Computed properties of Co2PtRh (Cmmm)

This crystal was modelled from Co2PtPd (Cmmm; itself made from CoPt by substitution) by replacing Pd by Rh.

VASP relaxed the cell in PBE, with PBE PAW potentials (Co, Rh_pv, Pt), a 450 eV cutoff, Gaussian smearing of 0.1 eV. A copy was also relaxed with the machine-learned potential PET-OMat-S.

Computing times, on virtual CPUs of a shared server
Method | k-points | One run
PBE (VASP) | 8×8×14 | 3.2 min on 2 CPUs
PET-OMat-S | n/a | under 1 s on 1 CPU
One run is the wall time to compute the 4-atom cell from scratch, at fixed geometry with those k-points, plus any analysis of its bands, orbitals and charges, which differs between methods.

The plasma energy is the unscreened one, from the bands' slopes on the Fermi surface, which was sampled on a fine grid of its own, and not on the k-mesh. It is not the plasmon's energy, which is shifted by transitions between bands. Among metals that have been measured, Drude fits to optical data mostly come within 10% of such values for simple and noble metals. They are up to about 40% lower for transition metals and their compounds, and lower still for strongly correlated ones. The mean over directions is a root mean square. Spin-orbit coupling can matter with Pt: in tests on metals with 5d elements, it lowered the plasma energy by 5% typically and 17% at most. Bulk Co2PtRh was computed with parallel spins. At its relaxed geometry under PBE, the lower of two antiparallel starts ends about 45 meV per magnetic atom higher, and no other order was tried.

Property | PBE | PET-OMat-S
Formation energy (eV/atom) | −0.007 | −0.012
Spin moment per atom (μB) | 1.20 | n/a
Volume per atom (Å³) | 13.13 | 13.01
Drude plasma energy (mean over directions), in eV | 6.50 | n/a

It has no band gap in PBE, and the states at the Fermi level are mainly Co d and Rh d.

At 0 K, PET-OMat-S finds no imaginary vibration in a supercell of 64 atoms.

{"space_group": "Cmmm (No. 65)", "abc_angstrom": [5.361, 7.33, 2.673], "angles": [90, 90, 90], "sites": [["Co", "4e", 0.25, 0.25, 0], ["Rh", "2c", 0, 0.5, 0.5], ["Pt", "2d", 0, 0, 0.5]]}